Relaxed structures: CuO

Films of CuO with (10-10) faces were cut to different thicknesses. Each has the bulk's composition, and bare surfaces. The in-plane lattice was held at the bulk's, and all atoms relaxed.

The (10-10) surface of CuO (P63mc), 5.3 Å film, relaxed in PBEsol (VASP):
8
Lattice="3.0828 0 0 0 5.3517 0 0 0 16.5485" pbc="T T F"
O 1.541 4.56 6.384
Cu 0 0.118 6.712
Cu 1.541 2.874 7.057
O 0 1.869 7.22
O 0 4.545 9.329
Cu 1.541 0.199 9.491
Cu 0 2.794 9.837
O 1.541 1.884 10.165

The (10-10) surface of CuO (P63mc), 8.0 Å film, relaxed in PBEsol (VASP):
12
Lattice="3.0828 0 0 0 5.3517 0 0 0 19.2099" pbc="T T F"
O 1.541 4.667 6.451
Cu 1.541 2.916 6.935
Cu 0 0.017 7.198
O 0 1.923 7.344
O 0 4.606 9.068
Cu 0 2.68 9.26
Cu 1.541 0.004 9.95
O 1.541 1.93 10.142
O 1.541 4.598 11.866
Cu 1.541 2.693 12.012
Cu 0 0.24 12.275
O 0 1.991 12.759

The (10-10) surface of CuO (P63mc), 10.6 Å film, relaxed in PBEsol (VASP):
16
Lattice="3.0828 0 0 0 5.3517 0 0 0 21.8712" pbc="T T F"
O 1.541 4.689 6.466
Cu 1.541 2.929 6.907
Cu 0 0.042 7.218
O 0 1.941 7.306
O 0 4.628 9.071
Cu 0 2.715 9.236
Cu 1.541 5.345 9.998
O 1.541 1.908 10.085
O 1.541 4.584 11.786
Cu 1.541 2.669 11.873
Cu 0 0.039 12.636
O 0 1.952 12.8
O 0 4.617 14.566
Cu 0 2.718 14.653
Cu 1.541 0.253 14.964
O 1.541 2.013 15.405
